Relaxed structures: ZnO

One point defect at a time was put into ZnO: O vacancy; Zn vacancy; Li interstitial. The perfect cell has 32 atoms. Its lattice was held, and the atoms relaxed.

A neutral O vacancy in ZnO (Fm-3m), 32-atom cell, relaxed in r2SCAN (VASP):
{"group": "Im-3m", "cell": {"a": 8.557}, "sites": [["O", "6b", 0, 0, 0.5], ["O", "24h", 0, 0.2495, 0.2495], ["Zn", "8c", 0.25, 0.25, 0.25], ["Zn", "12d", 0, 0.25, 0.5], ["Zn", "12e", 0, 0, 0.2422]]}

A neutral Zn vacancy in ZnO (Fm-3m), 32-atom cell, spin-polarized, relaxed in r2SCAN (VASP):
{"group": "Im-3m", "cell": {"a": 8.557}, "sites": [["O", "8c", 0.25, 0.25, 0.25], ["O", "12d", 0, 0.25, 0.5], ["O", "12e", 0, 0, 0.2675], ["Zn", "6b", 0, 0, 0.5], ["Zn", "24h", 0, 0.2456, 0.2456]]}

A neutral Li interstitial in ZnO (Fm-3m), 32-atom cell, relaxed in r2SCAN (VASP):
{"group": "I-43m", "cell": {"a": 8.557}, "sites": [["Li", "2a", 0, 0, 0], ["O", "8c", 0.1229, 0.1229, 0.1229], ["O", "24g", 0.1195, 0.3732, 0.3732], ["Zn", "8c", 0.146, 0.146, 0.854], ["Zn", "24g", 0.1206, 0.1206, 0.3717]]}

A neutral Li interstitial in ZnO (Fm-3m), 32-atom cell, relaxed in PBEsol (VASP):
{"group": "I-43m", "cell": {"a": 8.548}, "sites": [["Li", "2a", 0, 0, 0], ["O", "8c", 0.1229, 0.1229, 0.1229], ["O", "24g", 0.1188, 0.3731, 0.3731], ["Zn", "8c", 0.1465, 0.1465, 0.8535], ["Zn", "24g", 0.1205, 0.1205, 0.3712]]}
